Relaxed structures: CuZr

The crystal structure of CuZr was changed from Cm to P21/m, CsCl type or CuPt type. The composition was held, and the atoms and the lattice relaxed within each structure's symmetry.

CuZr (Cm), unstable to distortion according to a learned potential, relaxed in PBEsol (VASP):
{"group": "Cm", "cell": {"a": 6.401, "b": 8.158, "c": 5.384, "beta": 106.0}, "sites": [["Cu", "2a", 0.2207, 0.5, 0.4439], ["Cu", "2a", 0.3033, 0, 0.4347], ["Cu", "4b", 0.1946, 0.2497, 0.1547], ["Zr", "2a", 0.4031, 0.5, 0.9994], ["Zr", "2a", 0.4054, 0, 0.978], ["Zr", "4b", 0.0509, 0.2235, 0.595]]}

CuZr (Cmcm), unstable to distortion according to a learned potential, relaxed in PBEsol (VASP):
{"group": "Cmcm", "cell": {"a": 3.192, "b": 10.4, "c": 4.082}, "sites": [["Cu", "4c", 0, 0.4302, 0.75], ["Zr", "4c", 0, 0.1522, 0.75]]}

CuZr (R-3m), unstable to distortion according to a learned potential, relaxed in PBEsol (VASP):
{"group": "R-3m", "cell": {"a": 3.024, "c": 13.197}, "sites": [["Cu", "3b", 0, 0, 0.5], ["Zr", "3a", 0, 0, 0]]}
